Computed properties of LiRhNiIn (F-43m)

LiRhNiIn was built from MgRhNiIn (F-43m) by replacing Mg by Li.

How was it computed?
We optimised the atoms and lattice with plane-wave r2SCAN in our DFT code, keeping the symmetry. For comparison we relaxed it with the hybrid HSE06 (our DFT code) and PBEsol (our DFT code).

Computing times, on virtual CPUs of a shared AMD EPYC server
Method | k-points | One run
r2SCAN (our DFT code) | 10×10×10 | 23 s on 1 CPU
PBEsol (our DFT code) | 10×10×10 | 16 s on 1 CPU
MS-B86bl (VASP) | 10×10×10 | not given
r2SCAN+rVV10 (our DFT code) | 10×10×10 | 15 s on 1 CPU
HSE06 (our DFT code) | 8×8×8 | 39 s on 2 CPUs
RPA@r2SCAN (VASP) | n/a | not given
One run is the wall time to compute the 4-atom cell from scratch, at fixed geometry with those k-points, plus any analysis of its bands, orbitals and charges, which differs between methods. The RPA's time for a cell covers about twenty starts of its program, on the primitive cell and several k-meshes, which count as one run.

The properties listed below are for a state with no moment on Ni. HSE06 tends to make a metal's bands too wide and its moments too large, so a GGA is often nearer to measurement. The density of states is a broadened average over interpolated bands, and can be 20% or more from the value at the Fermi level itself.

Where are the atoms?
data_LiRhNiIn
_symmetry_space_group_name_H-M 'F-43m'
_symmetry_Int_Tables_number 216
_cell_length_a 6.074
_cell_length_b 6.074
_cell_length_c 6.074
_cell_angle_alpha 90
_cell_angle_beta 90
_cell_angle_gamma 90
loop_
_atom_site_label
_atom_site_fract_x
_atom_site_fract_y
_atom_site_fract_z
Li1 0 0 0
Ni1 0.25 0.25 0.25
Rh1 0.25 0.25 0.75
In1 0 0 0.5

What does the calculation predict?
Property | r2SCAN | HSE06 | PBEsol
Formation energy (eV/atom) | −0.256 | −0.349 | −0.221
Volume per atom (Å³) | 14.00 | 13.96 | 13.81
Bulk modulus (GPa) | n/a | 126 | 131
Density of states at E_F (states/eV per atom) | 0.39 | 0.30 | 0.39
Shear modulus (GPa) | n/a | 48 | 44
Debye temperature from elasticity (K) | n/a | 331 | 318

It has no band gap in r2SCAN, and the states at the Fermi level are mainly Ni d and Rh d. It has none in HSE06 either. The machine-learned potential MACE-MPA-0 disagrees on the shear modulus, giving 28 GPa.

What is known of its stability?
At 0 K, r2SCAN finds no imaginary vibration at the zone centre. The RPA's numerical error is about 5 meV per atom in a crystal with a clear gap and 15 in one without, or at times three times that, so it doesn't resolve smaller differences. Its formation energies count from magnetic elements whose own energies can be 0.1 to 0.2 eV per atom off. In RPA@r2SCAN (VASP), at the r2SCAN geometry, this crystal's formation energy from the elements is −0.254 eV/atom.